Relaxed structures: Au5GaSn4

In Au5GaSn4, one Sn atom in 12 (site 2 of 4) was replaced by As or In. All runs used one cell of 30 atoms, in which the atoms and the lattice relaxed.

Au5GaSn4 (P1), relaxed in r2SCAN:
30
Lattice="-0.6393 6.2191 5.7462 0.9969 -6.7473 6.1234 7.4821 7.372 0.6057" pbc="T T T"
Au 1.724 2.588 1.124
Au 3.915 5.536 2.352
Ga 6.564 5.661 2.395
Au 7.291 8.253 3.319
Sn 2.592 1.202 3.542
Sn 4.541 7.981 3.618
Au 1.967 3.928 4.022
Au 7.501 4.521 4.551
Sn 2.782 -2.776 4.73
Sn 4.731 4.003 4.806
Sn 6.68 10.783 4.882
Sn 1.686 6.386 5.409
Sn 5.271 0.199 5.862
Sn 7.219 6.979 5.938
Au 2.469 -0.132 5.999
Au 4.418 6.647 6.075
Au 8.003 0.461 6.529
Sn 1.893 2.653 6.586
Sn 3.842 9.433 6.662
Sn 7.427 3.246 7.115
Au 4.67 2.62 7.323
Au 6.618 9.4 7.399
Ga 2.028 -1.679 7.988
Au 1.327 4.976 8.022
Ga 3.976 5.1 8.065
Au 6.86 5.569 8.552
Au 2.754 0.913 8.913
Au 4.703 7.693 8.989
Sn 7.486 8.014 9.818
Au 4.913 3.961 10.221

Au5GaSn4 (P1), relaxed in PBEsol:
30
Lattice="-0.9638 6.0442 5.7485 1.0184 -6.5631 6.078 7.2544 6.9359 0.4057" pbc="T T T"
Au 1.589 2.444 1.089
Au 3.462 5.297 2.121
Ga 6.099 5.257 2.219
Au 7.04 7.867 3.122
Sn 2.581 1.025 3.554
Sn 4.339 7.539 3.579
Au 1.729 3.691 3.872
Au 7.226 4.113 4.252
Sn 2.698 -2.726 4.635
Sn 4.455 3.788 4.661
Sn 6.212 10.302 4.686
Sn 1.562 6.165 5.316
Sn 5.301 0.072 5.671
Sn 7.059 6.587 5.696
Au 2.529 -0.193 6.079
Au 4.287 6.322 6.104
Au 8.026 0.229 6.459
Sn 1.586 2.537 6.489
Sn 3.343 9.051 6.514
Sn 7.083 2.958 6.869
Au 4.364 2.395 7.192
Au 6.122 8.909 7.217
Au 0.741 4.826 7.844
Ga 1.62 -1.728 7.917
Ga 3.378 4.787 7.942
Au 6.238 5.248 8.224
Au 2.561 0.882 8.819
Au 4.318 7.397 8.845
Sn 7.115 7.491 9.682
Au 4.505 3.643 9.975

As substituting for Sn (site 2 of 4) in Au5GaSn4 (P1), 1 in 12, relaxed in r2SCAN:
30
Lattice="-0.7156 6.2369 5.7822 1.0587 -6.7097 6.1052 7.3925 7.265 0.6194" pbc="T T T"
Au 1.736 2.592 1.122
Au 3.871 5.434 2.313
Ga 6.456 5.52 2.442
Au 7.227 8.125 3.411
Sn 2.662 1.219 3.508
Sn 4.437 7.914 3.522
Au 2.11 3.945 4.12
Sn 2.708 -2.68 4.71
Au 7.267 4.418 4.666
Sn 6.677 10.639 4.897
As 4.571 4.253 5.207
Sn 1.562 6.482 5.307
Sn 5.291 0.162 5.86
Au 2.499 -0.084 5.99
Sn 7.146 6.901 6.037
Au 4.277 6.688 6.068
Au 8.007 0.32 6.536
Sn 1.757 2.661 6.612
Sn 3.749 9.385 6.565
Sn 7.402 3.116 7.185
Au 4.621 2.598 7.273
Au 6.395 9.293 7.489
Ga 2.202 -1.635 8.04
Au 1.098 5.016 7.995
Ga 3.702 4.978 8.017
Au 6.994 5.456 8.638
Au 2.662 1.051 8.864
Au 4.693 7.278 8.912
Sn 7.312 7.979 9.895
Au 4.842 3.958 10.151

As substituting for Sn (site 2 of 4) in Au5GaSn4 (P1), 1 in 12, relaxed in PBEsol:
30
Lattice="-1.0376 6.0566 5.7599 1.0596 -6.5493 6.059 7.1575 6.8527 0.3944" pbc="T T T"
Au 1.589 2.5 1.13
Au 3.385 5.232 2.017
Ga 5.975 5.134 2.208
Au 6.953 7.733 3.121
Sn 2.57 1.07 3.53
Sn 4.229 7.471 3.476
Au 1.848 3.759 3.947
Au 6.98 3.976 4.262
Sn 2.617 -2.671 4.615
Sn 6.171 10.177 4.651
As 4.338 3.919 4.922
Sn 1.41 6.239 5.306
Sn 5.25 0.021 5.607
Sn 6.94 6.493 5.715
Au 4.147 6.258 6.032
Au 2.492 -0.163 6.053
Au 7.947 0.092 6.407
Sn 3.266 8.967 6.446
Sn 1.529 2.55 6.485
Sn 7.058 2.837 6.858
Au 4.317 2.431 7.115
Au 5.989 8.821 7.223
Au 0.62 4.809 7.879
Ga 1.671 -1.679 7.978
Ga 3.255 4.787 7.964
Au 6.219 5.105 8.254
Au 2.511 0.967 8.785
Au 4.225 7.225 8.767
Sn 6.975 7.428 9.663
Au 4.403 3.573 9.937

In substituting for Sn (site 2 of 4) in Au5GaSn4 (P1), 1 in 12, relaxed in r2SCAN:
30
Lattice="-0.8079 6.1918 5.8029 1.0312 -6.688 6.1289 7.3591 7.1869 0.5321" pbc="T T T"
Au 1.644 2.528 1.108
Au 3.762 5.447 2.316
Ga 6.396 5.502 2.357
Au 7.138 8.081 3.258
Sn 2.573 1.158 3.549
Sn 4.402 7.851 3.647
Au 1.848 3.857 4.009
Au 7.355 4.346 4.473
Sn 2.769 -2.759 4.716
In 4.592 3.915 4.766
Sn 6.432 10.654 4.873
Sn 1.578 6.31 5.445
Sn 5.229 0.139 5.815
Sn 7.071 6.821 5.863
Au 2.436 -0.152 6.023
Au 4.297 6.544 6.12
Au 7.972 0.361 6.508
Sn 1.757 2.616 6.589
Sn 3.585 9.321 6.694
Sn 7.252 3.123 7.052
Au 4.516 2.527 7.306
Au 6.37 9.236 7.377
Ga 1.908 -1.708 7.99
Au 1.135 4.933 8.038
Ga 3.773 4.973 8.07
Au 6.627 5.442 8.476
Au 2.65 0.856 8.939
Au 4.503 7.58 8.998
Sn 7.273 7.837 9.818
Au 4.726 3.859 10.228

In substituting for Sn (site 2 of 4) in Au5GaSn4 (P1), 1 in 12, relaxed in PBEsol:
30
Lattice="-0.9743 6.0462 5.7475 1.0176 -6.5685 6.0792 7.2365 6.9304 0.3924" pbc="T T T"
Au 1.584 2.433 1.083
Au 3.456 5.301 2.121
Ga 6.083 5.272 2.234
Au 7.024 7.867 3.107
Sn 2.589 1.031 3.544
Sn 4.322 7.55 3.582
Au 1.722 3.687 3.867
Au 7.193 4.095 4.243
Sn 2.697 -2.741 4.634
In 4.434 3.773 4.641
Sn 6.189 10.303 4.679
Sn 1.55 6.154 5.314
Sn 5.268 0.075 5.661
Sn 7.019 6.578 5.671
Au 2.5 -0.2 6.061
Au 4.265 6.313 6.093
Au 8.003 0.222 6.448
Sn 1.585 2.532 6.478
Sn 3.325 9.053 6.519
Sn 7.053 2.945 6.846
Au 4.346 2.392 7.192
Au 6.107 8.921 7.205
Au 0.738 4.822 7.847
Ga 1.614 -1.745 7.904
Ga 3.37 4.781 7.937
Au 6.21 5.234 8.207
Au 2.547 0.858 8.815
Au 4.312 7.407 8.832
Sn 7.088 7.477 9.662
Au 4.485 3.643 9.98
